Relaxed structures: CdMnS2

The crystal structure of CdMnS2 was changed from Cm to R3m or P3m1. The composition was held, and the atoms and the lattice relaxed within each structure's symmetry.

CdMnS2 (R3m), spin-polarized, not the ground state, relaxed in PBEsol (Quantum ESPRESSO):
{"group": "R3m", "cell": {"a": 4.027, "c": 19.552}, "sites": [["Cd", "3a", 0, 0, 0.9986], ["Mn", "3a", 0, 0, 0.5012], ["S", "3a", 0, 0, 0.3804], ["S", "3a", 0, 0, 0.8698]]}
